LaSc2NC2 (P-3m1)

LaSc2NC2 was built from LaSc2NO2 (P-3m1) by replacing O by C.

Method
The geometry is from r2SCAN (our DFT code, 500 eV cutoff) under symmetry constraints. Values from the hybrid HSE06 (our DFT code) and PBEsol (our DFT code) follow a separate relaxation.

Computing times, on virtual CPUs of a shared AMD EPYC server
Method | k-points | One run
r2SCAN (our DFT code) | 14×14×5 | 54 s on 1 CPU
PBEsol (our DFT code) | 14×14×5 | 36 s on 1 CPU
mBEEF (VASP) | 14×14×5 | not given
r2SCAN (our DFT code, second run) | 14×14×5 | 38 s on 1 CPU
HSE06 (our DFT code) | 11×11×4 | 50 s on 4 CPUs
HISS (our DFT code) | 11×11×4 | 43 s on 4 CPUs
RPA@r2SCAN (VASP) | n/a | not given
One run is the wall time to compute the 6-atom cell from scratch, at fixed geometry with those k-points, plus any analysis of its bands, orbitals and charges, which differs between methods. The RPA's time for a cell covers about twenty starts of its program, on the primitive cell and several k-meshes, which count as one run.

The formation energy's elemental references include diamond-cubic C. HSE06 tends to make a metal's bands too wide and its moments too large, so a GGA is often nearer to measurement. The density of states is a broadened average over interpolated bands, and can be 20% or more from the value at the Fermi level itself.

Properties
Formation energy (eV/atom): r2SCAN gives −0.554, HSE06 gives −0.367, PBEsol gives −0.440
Volume per atom (Å³): r2SCAN gives 14.53, HSE06 gives 14.47, PBEsol gives 14.04
Bulk modulus (GPa): HSE06 gives 139, PBEsol gives 139
Density of states at E_F (states/eV per atom): r2SCAN gives 0.96, HSE06 gives 0.73, PBEsol gives 0.95
Shear modulus (GPa): PBEsol gives 37
Debye temperature from elasticity (K): PBEsol gives 371

It has no band gap in r2SCAN, and the states at the Fermi level are mainly C p and Sc d. It has none in HSE06 or HISS either. The machine-learned potential MACE-MPA-0 disagrees on the shear modulus, giving 68 GPa.

Stability
At 0 K, r2SCAN finds no imaginary vibration at the zone centre, though the machine-learned potential MACE-MPA-0 finds it unstable, with imaginary vibration in a supercell of 24 atoms (down to 65i cm⁻¹). The RPA's numerical error is about 5 meV per atom in a crystal with a clear gap and 15 in one without, or at times three times that, so it doesn't resolve smaller differences. In RPA@r2SCAN (VASP), at the r2SCAN geometry, this crystal's formation energy from the elements is −0.488 eV/atom.

Structure
The crystal is trigonal (P-3m1). Its primitive cell in POSCAR format:
LaSc2NC2
1.0
3.4015 0 0
-1.7008 2.9458 0
0 0 8.6993
N C Sc La
1 2 2 1
Direct
0 0 0.5
0.3333 0.6667 0.8001
0.6667 0.3333 0.1999
0.3333 0.6667 0.3566
0.6667 0.3333 0.6434
0 0 0